Relaxed structures: RhCuAl4

In RhCuAl4, one Rh atom in 4 was replaced by Ni or Au. All runs used one cell of 24 atoms, in which the atoms and the lattice relaxed.

Ni substituting for Rh in RhCuAl4 (I422), 1 in 4, relaxed in PBEsol (Quantum ESPRESSO):
{"group": "I422", "cell": {"a": 8.443, "c": 9.845}, "sites": [["Al", "16k", 0.0847, 0.248, 0.6224], ["Al", "16k", 0.088, 0.2488, 0.1261], ["Cu", "4c", 0, 0.5, 0], ["Cu", "4e", 0, 0, 0.2568], ["Ni", "2b", 0, 0, 0.5], ["Rh", "2a", 0, 0, 0], ["Rh", "4d", 0, 0.5, 0.25]]}

Au substituting for Rh in RhCuAl4 (I422), 1 in 4, relaxed in PBEsol (Quantum ESPRESSO):
{"group": "I422", "cell": {"a": 8.55, "c": 9.906}, "sites": [["Al", "16k", 0.0886, 0.2497, 0.1243], ["Al", "16k", 0.0916, 0.2572, 0.6293], ["Au", "2b", 0, 0, 0.5], ["Cu", "4c", 0, 0.5, 0], ["Cu", "4e", 0, 0, 0.2505], ["Rh", "2a", 0, 0, 0], ["Rh", "4d", 0, 0.5, 0.25]]}
